Relaxed structures: CdZnO2

The amount of Sn in CdZnO2 was varied, by putting it in place of one Cd atom (site 2 of 3) in cells of 36 and 24 atoms. In each cell the atoms and the lattice relaxed.

Sn substituting for Cd (site 2 of 3) in CdZnO2 (P3m1), 11.1% Sn, spin-polarized, relaxed in PBEsol (Quantum ESPRESSO):
{"group": "P31m", "cell": {"a": 5.846, "c": 16.914}, "sites": [["Cd", "1a", 0, 0, 0.0068], ["Cd", "2b", "1/3", "2/3", 0.0095], ["Cd", "2b", "1/3", "2/3", 0.3433], ["Cd", "3c", 0, 0.3338, 0.8259], ["O", "1a", 0, 0, 0.139], ["O", "1a", 0, 0, 0.4695], ["O", "1a", 0, 0, 0.7713], ["O", "2b", "1/3", "2/3", 0.1422], ["O", "2b", "1/3", "2/3", 0.4725], ["O", "2b", "1/3", "2/3", 0.771], ["O", "3c", 0, 0.3141, 0.2885], ["O", "3c", 0, 0.3328, 0.6223], ["O", "3c", 0, 0.3355, 0.9544], ["Sn", "1a", 0, 0, 0.3426], ["Zn", "1a", 0, 0, 0.6572], ["Zn", "2b", "1/3", "2/3", 0.657], ["Zn", "3c", 0, 0.3316, 0.1694], ["Zn", "3c", 0, 0.3383, 0.5077]]}

Sn substituting for Cd (site 2 of 3) in CdZnO2 (P3m1), 16.7% Sn, relaxed in PBEsol (Quantum ESPRESSO):
24
Lattice="3.3662 0 0 -1.6831 2.9152 0 0 0 34.1924" pbc="T T T"
Cd 1.683 0.972 0.006
O 1.683 0.972 2.23
Zn 0 0 2.758
O 0 0 4.742
Sn 1.683 0.972 5.926
O 1.683 0.972 8.279
Zn 0 0 8.846
O 0 0 10.791
Zn 1.683 0.972 11.365
O 1.683 0.972 13.298
Cd 0 0 14.228
O 0 0 16.393
Cd 1.683 0.972 17.33
O 1.683 0.972 19.526
Zn 0 0 20.089
O 0 0 22.029
Cd 1.683 0.972 22.952
O 1.683 0.972 25.156
Zn 0 0 25.714
O 0 0 27.679
Zn 1.683 0.972 28.234
O 1.683 0.972 30.18
Cd 0 0 31.095
O 0 0 33.278
